Tetragonal CaHfIr from first principles

The starting structure is a calculated one from the Alexandria database (agm001048514).

Structure relaxed by r2SCAN in our DFT code. Relaxed separately: PBEsol (our DFT code).

Computing times, on virtual CPUs of a shared AMD EPYC server
Method | k-points | One run
r2SCAN (our DFT code) | 8×8×5 | 48 s on 1 CPU
PBEsol (our DFT code) | 8×8×5 | 27 s on 1 CPU
rSCAN (VASP) | 8×8×5 | not given
HSE06 (our DFT code) | 7×7×4 | 44 s on 4 CPUs
HSE03+SOC (our DFT code) | 7×7×4 | 87 s on 16 CPUs
One run is the wall time to compute the 6-atom cell from scratch, at fixed geometry with those k-points, plus any analysis of its bands, orbitals and charges, which differs between methods.

The plasma energy is the unscreened one, from the bands' slopes on the Fermi surface, which was sampled on a fine grid of its own, and not on the k-mesh. It is not the plasmon's energy, which is shifted by transitions between bands. Among metals that have been measured, Drude fits to optical data mostly come within 10% of such values for simple and noble metals. They are up to about 40% lower for transition metals and their compounds, and lower still for strongly correlated ones. The mean over directions is a root mean square, and can be far from the value in any one direction: here the values in the basal plane and along c differ by a factor of up to 1.7. Spin-orbit coupling can matter with Hf and Ir: in tests on metals with 5d elements, it lowered the plasma energy by 5% typically and 17% at most. The product ρλ of resistivity and mean free path follows from the Fermi surface alone, which was sampled on a fine grid of its own, and not on the k-mesh. It assumes one mean free path λ for all electrons, and gives neither ρ nor λ by itself. The smaller it is, the less resistivity a thin film's or wire's surfaces add. As a guide to real films it is rough: among metals that have been measured, fits to resistivity against thickness match it for some, and are larger for most, at times tenfold. The mean over directions is a harmonic one, and can be far from the value in any one direction: here the values in the basal plane and along c differ by a factor of up to 2.9. Spin-orbit coupling can matter with Hf and Ir: in tests on W and Pt, it raised ρλ by 10 to 25%.

The crystal is tetragonal (P4/nmm). Its primitive cell in POSCAR format:
CaHfIr
1.0
4.5058 0 0
0 4.5058 0
0 0 7.2138
Ca Hf Ir
2 2 2
Direct
0.5 0 0.3669
0 0.5 0.6331
0 0 0
0.5 0.5 0
0.5 0 0.8067
0 0.5 0.1933

At 0 K, PBEsol in the program VASP finds no imaginary vibration at the zone centre.

Formation energy (eV/atom): r2SCAN gives −0.673, PBEsol gives −0.563
Volume per atom (Å³): r2SCAN gives 24.41, PBEsol gives 23.81
Drude plasma energy (mean over directions), in eV: r2SCAN gives 3.10, PBEsol gives 3.12
Resistivity times mean free path, ρλ (mean over directions), in 10⁻¹⁶ Ω m²: r2SCAN gives 16.9, PBEsol gives 16.4

It has no band gap in r2SCAN. It has none in HSE06 or HSE03+SOC either.